Crystal record: Sn2NO (R-3m)

This crystal was derived from Zr2NO (R-3m; itself made from TiN by substitution) by replacing Zr by Sn.

Structure relaxed by PBEsol in the program VASP. Relaxed separately: the machine-learned potential SevenNet-0.

Computing times, on virtual CPUs of a shared server
Method | k-points | One run
PBEsol (VASP) | 15×15×15 | 3.7 min on 1 CPU
r2SCAN (VASP) | 15×15×15 | 3.9 min on 4 CPUs
SevenNet-0 | n/a | under 1 s on 1 CPU
One run is the wall time to compute the 4-atom cell from scratch, at fixed geometry with those k-points, plus any analysis of its bands, orbitals and charges, which differs between methods.

A machine-learned potential finds that this structure, once disturbed, distorts and gains at least 338 meV per atom. The Fermi velocity is from interpolated bands, which at times puts it 10 to 20% too low. The density of states is a broadened average over interpolated bands, and can be 20% or more from the value at the Fermi level itself.

The crystal is trigonal (R-3m). Its primitive cell in POSCAR format:
Sn2NO
1.0
-3.4728 0 0
1.7364 -3.0075 0
1.7364 1.0025 5.7598
N O Sn
1 1 2
Direct
0 0 0
0 0.5 0.5
0.5053 0.2526 0.7579
0.4947 0.7474 0.2421

Property | Method and value
Formation energy (eV/atom) | PBEsol gives −0.192, SevenNet-0 gives −0.047
Volume per atom (Å³) | PBEsol gives 15.04, SevenNet-0 gives 15.68
Density of states at E_F (states/eV per atom) | PBEsol gives 0.45
Mean Fermi velocity (10⁵ m/s) | PBEsol gives 6.5

It has no band gap in PBEsol.

At 0 K, SevenNet-0 finds it unstable, with imaginary vibration at the zone centre (down to 216i cm⁻¹).